Tetragonal PbSnO2Se from first principles

The starting structure is that of Bi2O2Se (I4/mmm), with Bi replaced by equal parts of Pb and Sn in one ordered arrangement.

The DFT code relaxed the cell in PBEsol, with the DFT code's soft PAW datasets, plane waves to 420 eV, Gaussian smearing of 0.1 eV. A copy was also relaxed with the machine-learned potential SevenNet-l3i5.

Computing times, on virtual CPUs of a shared Intel Xeon (Granite Rapids) server
Method | k-points | One run
PBEsol | 11×11×11 | 96 s on 1 CPU
r2SCAN | 11×11×11 | 4.7 min on 1 CPU
SevenNet-l3i5 | n/a | under 1 s on 1 CPU
One run is the wall time to compute the 5-atom cell from scratch, at fixed geometry with those k-points, plus any analysis of its bands, orbitals and charges, which differs between methods.

A machine-learned potential finds that this structure, once disturbed, distorts and gains at least 181 meV per atom. The density of states is a broadened average over interpolated bands, and can be 20% or more from the value at the Fermi level itself.

The crystal is tetragonal (I4mm). Its primitive cell in JSON:
{"lattice_angstrom": [[0.0, -3.7204, 0.0], [-3.7204, 0.0, 0.0], [1.8602, -1.8602, -6.3166]], "species": ["O", "O", "Se", "Sn", "Pb"], "fractional": [[0.2373, 0.2627, 0.5253], [0.7373, 0.7627, 0.5253], [0.0217, 0.9783, 0.9567], [0.6531, 0.3469, 0.6938], [0.3506, 0.6494, 0.2988]]}

Method | Formation energy (eV/atom) | Volume per atom (Å³) | Density of states at E_F (states/eV per atom)
PBEsol | −0.925 | 17.49 | 0.41
SevenNet-l3i5 | −0.913 | 18.62 | n/a

It has no band gap in PBEsol.

At 0 K, SevenNet-l3i5 finds it unstable, with imaginary vibration at the zone centre (down to 72i cm⁻¹).